Crystal record: Na3H6AsO7 (R3)

This crystal was derived from Na3H6VO7 (R3) by replacing V by As.

Method
Structure relaxed by PBE in the program VASP. Also run on that structure: the hybrid PBE0 (VASP) and r2SCAN (VASP). Relaxed separately: the machine-learned potential MACE-MPA-0.

Computing times, on virtual CPUs of a shared server
Method | k-points | One run
PBE (VASP) | 4×4×4 | 74 s on 1 CPU
r2SCAN (VASP) | 4×4×4 | 2.5 min on 2 CPUs
PBE0 (VASP) | 2×2×2 | 2.2 min on 2 CPUs
MACE-MPA-0 | n/a | 1.2 s on 1 CPU
One run is the wall time to compute the 17-atom cell from scratch, at fixed geometry with those k-points, plus any analysis of its bands, orbitals and charges, which differs between methods.

Structure
The crystal is trigonal (R3). Its primitive cell in extended XYZ format, in Å:
17
Lattice="4.299 2.4821 2.614 -4.299 2.4821 2.614 0 -4.9641 2.614" pbc="T T T"
H 0.567 1.496 5.617
H -1.579 -0.257 5.617
H 1.012 -1.239 5.617
H 1.287 2.535 4.678
H -2.838 -0.153 4.678
H 1.552 -2.382 4.678
O 0 0 1.706
O -0.142 -3.357 1.954
O 2.978 1.556 1.954
O -2.836 1.801 1.954
O 1.068 1.557 4.746
O -1.882 0.147 4.746
O 0.814 -1.704 4.746
Na 1.893 -0.127 3.18
Na -0.837 1.702 3.18
Na -1.056 -1.576 3.18
As 0 0 7.837

Na has 5 O at 2.35 to 2.50 Å; As has 4 O at 1.71 to 1.74 Å.

Properties
Band gap (eV): PBE gives 3.85, PBE0 gives 6.42, r2SCAN gives 4.46
Formation energy (eV/atom): PBE gives −1.359
Volume per atom (Å³): PBE gives 9.84, MACE-MPA-0 gives 10.01
Bulk modulus (GPa): MACE-MPA-0 gives 41
Harmonic-mean electron mass (m_e): PBE gives 0.495

In PBE the gap is indirect; the valence edge is mainly O p; the conduction edge is mainly O s and O p.

Stability
At 0 K, MACE-MPA-0 finds no imaginary vibration at the zone centre.